Relaxed structures: YScTa2O8

One point defect at a time was put into YScTa2O8: Ta vacancy (site 1 of 2); Ta vacancy (site 2 of 2); H interstitial. The perfect cell has 24 atoms. Its lattice was held, and the atoms relaxed.

YScTa2O8 (P2), relaxed in r2SCAN (VASP):
{"group": "P2", "cell": {"a": 4.973, "b": 5.685, "c": 5.201, "beta": 93.25}, "sites": [["O", "2e", 0.2393, 0.8839, 0.8402], ["O", "2e", 0.2411, 0.1046, 0.3608], ["O", "2e", 0.2707, 0.5984, 0.2963], ["O", "2e", 0.2981, 0.4058, 0.7984], ["Sc", "1b", 0, 0.8104, 0.5], ["Ta", "1c", 0.5, 0.6822, 0], ["Ta", "1d", 0.5, 0.3196, 0.5], ["Y", "1a", 0, 0.2022, 0]]}

A neutral Ta vacancy (site 1 of 2) in YScTa2O8 (P2), 24-atom cell, spin-polarized, relaxed in r2SCAN (VASP):
23
Lattice="-4.5337 0 -5.3202 5.4093 0 -5.0456 4.9715 -5.6854 0.1373" pbc="T T T"
O 4.277 -3.215 -8.983
O 1.854 -2.589 -9.01
O 2.053 -0.059 -8.841
Sc 0.465 -1.33 -7.795
Ta 3.143 -4.072 -7.706
O 4.341 -5.246 -6.869
O 2.008 -3.215 -6.428
O 4.431 -2.589 -6.401
O -0.747 -2.249 -6.28
O -3.261 -0.386 -6.162
O 1.695 -0.559 -6.147
Ta 3.13 -1.614 -5.282
Y 0.438 -4.184 -5.183
Ta -2.255 -1.614 -5.084
Y 5.409 -4.415 -5.046
O -0.819 -0.559 -4.219
O 4.137 -0.386 -4.203
O 1.623 -2.249 -4.086
O 3.889 -2.911 -3.86
O 6.478 -5.246 -3.223
Sc 0.411 -1.33 -2.571
O -1.178 -0.059 -1.525
O 1.52 -2.911 -1.186

A neutral Ta vacancy (site 1 of 2) in YScTa2O8 (P2), 24-atom cell, spin-polarized, relaxed in PBEsol (Quantum ESPRESSO):
23
Lattice="-4.5104 0 -5.2812 5.4028 0 -5.0268 4.9566 -5.6416 0.1272" pbc="T T T"
O 4.261 -3.194 -8.976
O 1.878 -2.602 -8.901
O 2.102 -0.1 -8.927
Sc 0.455 -1.326 -7.798
Ta 3.148 -4.043 -7.667
O 4.369 -5.221 -6.863
O 2.034 -3.194 -6.359
O 4.417 -2.602 -6.434
O 4.193 -0.1 -6.408
O -0.705 -2.22 -6.252
O 1.661 -0.573 -6.136
O -3.181 -0.314 -6.127
Ta 3.123 -1.622 -5.305
Y 0.446 -4.153 -5.154
Y 5.403 -4.369 -5.027
Ta -2.231 -1.622 -5.003
O -0.769 -0.573 -4.172
O 4.073 -0.314 -4.181
O 1.597 -2.22 -4.056
O 3.89 -2.834 -3.876
O 6.437 -5.221 -3.191
Sc 0.437 -1.326 -2.51
O 1.513 -2.834 -1.151

A neutral Ta vacancy (site 2 of 2) in YScTa2O8 (P2), 24-atom cell, spin-polarized, relaxed in r2SCAN (VASP):
23
Lattice="-4.5337 0 -5.3202 5.4093 0 -5.0456 4.9715 -5.6854 0.1373" pbc="T T T"
O 4.42 -3.207 -9.069
O 2.098 -2.344 -8.807
O 6.975 -5.193 -8.234
Sc 0.355 -1.419 -8.076
Ta 3.08 -3.937 -7.761
O 4.293 -5.295 -7.054
O 4.532 -2.586 -6.802
O -0.742 -2.366 -6.557
O 1.31 -0.417 -6.426
O 2.178 -3.457 -6.234
O 7.087 -3.485 -5.834
Ta -2.046 -1.759 -5.198
Y 0.572 -4.353 -5.091
Y 5.168 -4.295 -5.106
O -0.887 -0.487 -4.394
O 4.075 -0.291 -4.213
O 3.935 -3.15 -3.657
O 1.425 -2.556 -3.404
O 6.368 -5.086 -3.3
Sc 0.204 -0.925 -2.625
Ta 2.735 -3.931 -2.356
O 3.975 -5.15 -1.61
O 1.253 -0.675 -0.781

A neutral Ta vacancy (site 2 of 2) in YScTa2O8 (P2), 24-atom cell, spin-polarized, relaxed in PBEsol (Quantum ESPRESSO):
23
Lattice="-4.5104 0 -5.2812 5.4028 0 -5.0268 4.9566 -5.6416 0.1272" pbc="T T T"
O 4.451 -3.142 -9.028
O 2.125 -2.315 -8.744
O 6.98 -5.179 -8.224
Sc 0.366 -1.39 -8.048
Ta 3.081 -3.905 -7.764
O 4.247 -5.332 -7.044
O 4.598 -2.63 -6.836
O -0.708 -2.357 -6.508
O 1.259 -0.376 -6.424
O 2.281 -3.482 -6.164
O 7.115 -3.487 -5.752
Ta -2.039 -1.729 -5.184
Y 0.585 -4.313 -5.079
Y 5.148 -4.263 -5.12
O -0.886 -0.456 -4.379
O 4.05 -0.169 -4.104
O 3.945 -3.12 -3.637
O 6.309 -5.036 -3.296
O 1.425 -2.541 -3.304
Sc 0.19 -0.949 -2.628
Ta 2.718 -3.888 -2.353
O 3.956 -5.126 -1.593
O 1.212 -0.67 -0.789

A neutral H interstitial in YScTa2O8 (P2), 24-atom cell, spin-polarized, relaxed in r2SCAN (VASP):
25
Lattice="-4.5337 0 -5.3202 5.4093 0 -5.0456 4.9715 -5.6854 0.1373" pbc="T T T"
O 4.304 -3.258 -9.205
O 2.094 -2.22 -8.714
O 6.872 -5.032 -8.287
Sc 0.599 -0.979 -7.753
Ta 3.246 -3.534 -7.531
O 4.373 -4.927 -6.878
O -0.804 -2.17 -6.757
O 4.34 -2.15 -6.546
O 1.867 -3.393 -6.121
O 7.034 -3.358 -5.976
O 1.672 -0.615 -5.951
Ta 2.848 -1.856 -5.158
Ta -1.995 -1.742 -5.224
Y 0.339 -4.573 -5.129
Y 5.442 -4.466 -4.994
O -0.782 -0.581 -4.358
O 3.823 -3.342 -4.057
O 3.99 -0.584 -4.132
O 1.67 -2.208 -3.497
H 7.49 -5.618 -3.42
O 6.683 -5.093 -3.152
Sc 0.279 -0.988 -2.555
Ta 2.683 -3.794 -2.513
O 3.99 -4.989 -1.81
O 1.251 -0.624 -0.729

A neutral H interstitial in YScTa2O8 (P2), 24-atom cell, spin-polarized, relaxed in PBEsol (Quantum ESPRESSO):
25
Lattice="-4.5104 0 -5.2812 5.4028 0 -5.0268 4.9566 -5.6416 0.1272" pbc="T T T"
O 4.318 -3.221 -9.153
O 2.097 -2.205 -8.678
O 6.859 -5.011 -8.259
Sc 0.608 -0.975 -7.707
Ta 3.251 -3.509 -7.499
O 4.381 -4.9 -6.844
O -0.786 -2.16 -6.715
O 4.348 -2.137 -6.495
O 1.869 -3.371 -6.1
O 7.02 -3.326 -5.955
O 1.664 -0.6 -5.927
Ta -1.982 -1.719 -5.189
Y 0.343 -4.529 -5.103
Ta 2.842 -1.842 -5.136
Y 5.437 -4.422 -4.967
O -0.762 -0.561 -4.326
O 3.963 -0.56 -4.104
O 3.826 -3.307 -4.03
O 1.661 -2.2 -3.491
H 7.521 -5.589 -3.431
O 6.678 -5.062 -3.146
Ta 2.677 -3.767 -2.503
Sc 0.285 -0.989 -2.541
O 3.978 -4.971 -1.804
O 1.238 -0.605 -0.732
